Relaxed structures: Pb2Cd2S3Se

In Pb2Cd2S3Se, every Cd atom was replaced by Mg, Zn or Hg. Each began in the structure of Pb2Cd2S3Se, and the atoms and the lattice relaxed within its symmetry.

Pb2Cd2S3Se (P3m1), unstable to distortion according to a learned potential, relaxed in PBEsol (VASP):
{"group": "P3m1", "cell": {"a": 4.251, "c": 15.348}, "sites": [["Cd", "1a", 0, 0, 0.7361], ["Cd", "1c", "2/3", "1/3", 0.5259], ["Pb", "1a", 0, 0, 0.264], ["Pb", "1c", "2/3", "1/3", 0.9864], ["S", "1a", 0, 0, 0.9042], ["S", "1c", "2/3", "1/3", 0.1788], ["S", "1c", "2/3", "1/3", 0.6928], ["Se", "1a", 0, 0, 0.4658]]}

Pb2Hg2S3Se (P3m1), held on the lattice of Pb2Cd2S3Se, relaxed in PBEsol (VASP):
{"group": "P3m1", "cell": {"a": 4.251, "c": 15.348}, "sites": [["Hg", "1a", 0, 0, 0.7369], ["Hg", "1c", "2/3", "1/3", 0.5243], ["Pb", "1a", 0, 0, 0.2631], ["Pb", "1c", "2/3", "1/3", 0.9879], ["S", "1a", 0, 0, 0.9066], ["S", "1c", "2/3", "1/3", 0.1787], ["S", "1c", "2/3", "1/3", 0.6926], ["Se", "1a", 0, 0, 0.4638]]}
